Relaxed structures: Nb3Ge

A uniaxial stress strained Nb3Ge along [001]. Positive strain is tensile. The atoms and the rest of the lattice relaxed, so that the only stress is the imposed one.

Nb3Ge (Pm-3n), relaxed in WC (GPAW):
{"group": "Pm-3n", "cell": {"a": 5.108}, "sites": [["Ge", "2a", 0, 0, 0], ["Nb", "6c", 0, 0.5, 0.25]]}

Nb3Ge (Pm-3n), relaxed in OFR2 (VASP):
{"group": "Pm-3n", "cell": {"a": 5.118}, "sites": [["Ge", "2a", 0, 0, 0], ["Nb", "6c", 0, 0.5, 0.25]]}

Nb3Ge (Pm-3n), -1.5% uniaxial strain along [001], relaxed in r2SCAN (our DFT code):
{"group": "P4_2/mmc", "cell": {"a": 5.175, "c": 5.07}, "sites": [["Ge", "2c", 0, 0.5, 0], ["Nb", "2e", 0, 0, 0.25], ["Nb", "4k", 0.2555, 0.5, 0.5]]}

Nb3Ge (Pm-3n), -1.5% uniaxial strain along [001], relaxed in PBEsol (our DFT code):
{"group": "P4_2/mmc", "cell": {"a": 5.13, "c": 5.028}, "sites": [["Ge", "2c", 0, 0.5, 0], ["Nb", "2e", 0, 0, 0.25], ["Nb", "4k", 0.2542, 0.5, 0.5]]}

Nb3Ge (Pm-3n), -1.5% uniaxial strain along [001], relaxed in WC (GPAW):
{"group": "P4_2/mmc", "cell": {"a": 5.132, "c": 5.031}, "sites": [["Ge", "2c", 0, 0.5, 0], ["Nb", "2e", 0, 0, 0.25], ["Nb", "4k", 0.253, 0.5, 0.5]]}

Nb3Ge (Pm-3n), -1.5% uniaxial strain along [001], relaxed in OFR2 (VASP):
{"group": "P4_2/mmc", "cell": {"a": 5.144, "c": 5.041}, "sites": [["Ge", "2c", 0, 0.5, 0], ["Nb", "2e", 0, 0, 0.25], ["Nb", "4k", 0.2547, 0.5, 0.5]]}

Nb3Ge (Pm-3n), +1.5% uniaxial strain along [001], relaxed in r2SCAN (our DFT code):
{"group": "P4_2/mmc", "cell": {"a": 5.116, "c": 5.225}, "sites": [["Ge", "2c", 0, 0.5, 0], ["Nb", "2e", 0, 0, 0.25], ["Nb", "4k", 0.2431, 0.5, 0.5]]}

Nb3Ge (Pm-3n), +1.5% uniaxial strain along [001], relaxed in PBEsol (our DFT code):
{"group": "P4_2/mmc", "cell": {"a": 5.077, "c": 5.181}, "sites": [["Ge", "2c", 0, 0.5, 0], ["Nb", "2e", 0, 0, 0.25], ["Nb", "4k", 0.2437, 0.5, 0.5]]}

Nb3Ge (Pm-3n), +1.5% uniaxial strain along [001], relaxed in WC (GPAW):
{"group": "P4_2/mmc", "cell": {"a": 5.083, "c": 5.185}, "sites": [["Ge", "2c", 0, 0.5, 0], ["Nb", "2e", 0, 0, 0.25], ["Nb", "4k", 0.2455, 0.5, 0.5]]}

Nb3Ge (Pm-3n), +1.5% uniaxial strain along [001], relaxed in OFR2 (VASP):
{"group": "P4_2/mmc", "cell": {"a": 5.089, "c": 5.195}, "sites": [["Ge", "2c", 0, 0.5, 0], ["Nb", "2e", 0, 0, 0.25], ["Nb", "4k", 0.2438, 0.5, 0.5]]}

Nb3Ge (Pm-3n), +3% uniaxial strain along [001], relaxed in r2SCAN (our DFT code):
{"group": "P4_2/mmc", "cell": {"a": 5.097, "c": 5.302}, "sites": [["Ge", "2c", 0, 0.5, 0], ["Nb", "2e", 0, 0, 0.25], ["Nb", "4k", 0.2417, 0.5, 0.5]]}

Nb3Ge (Pm-3n), +3% uniaxial strain along [001], relaxed in PBEsol (our DFT code):
{"group": "P4_2/mmc", "cell": {"a": 5.059, "c": 5.258}, "sites": [["Ge", "2c", 0, 0.5, 0], ["Nb", "2e", 0, 0, 0.25], ["Nb", "4k", 0.2424, 0.5, 0.5]]}

Nb3Ge (Pm-3n), +3% uniaxial strain along [001], relaxed in WC (GPAW):
{"group": "P4_2/mmc", "cell": {"a": 5.063, "c": 5.261}, "sites": [["Ge", "2c", 0, 0.5, 0], ["Nb", "2e", 0, 0, 0.25], ["Nb", "4k", 0.2435, 0.5, 0.5]]}

Nb3Ge (Pm-3n), +3% uniaxial strain along [001], relaxed in OFR2 (VASP):
{"group": "P4_2/mmc", "cell": {"a": 5.07, "c": 5.272}, "sites": [["Ge", "2c", 0, 0.5, 0], ["Nb", "2e", 0, 0, 0.25], ["Nb", "4k", 0.2423, 0.5, 0.5]]}

Nb3Ge (Pm-3n), +3% uniaxial strain along [001], other dimensions held, relaxed in r2SCAN (our DFT code):
{"group": "P4_2/mmc", "cell": {"a": 5.147, "c": 5.302}, "sites": [["Ge", "2c", 0, 0.5, 0], ["Nb", "2e", 0, 0, 0.25], ["Nb", "4k", 0.2424, 0.5, 0.5]]}

Nb3Ge (Pm-3n), +3% uniaxial strain along [001], other dimensions held, relaxed in PBEsol (our DFT code):
{"group": "P4_2/mmc", "cell": {"a": 5.105, "c": 5.258}, "sites": [["Ge", "2c", 0, 0.5, 0], ["Nb", "2e", 0, 0, 0.25], ["Nb", "4k", 0.2427, 0.5, 0.5]]}

Nb3Ge (Pm-3n), +3% uniaxial strain along [001], other dimensions held, relaxed in WC (GPAW):
{"group": "P4_2/mmc", "cell": {"a": 5.108, "c": 5.261}, "sites": [["Ge", "2c", 0, 0.5, 0], ["Nb", "2e", 0, 0, 0.25], ["Nb", "4k", 0.2442, 0.5, 0.5]]}

Nb3Ge (Pm-3n), +3% uniaxial strain along [001], other dimensions held, relaxed in OFR2 (VASP):
{"group": "P4_2/mmc", "cell": {"a": 5.118, "c": 5.272}, "sites": [["Ge", "2c", 0, 0.5, 0], ["Nb", "2e", 0, 0, 0.25], ["Nb", "4k", 0.2429, 0.5, 0.5]]}
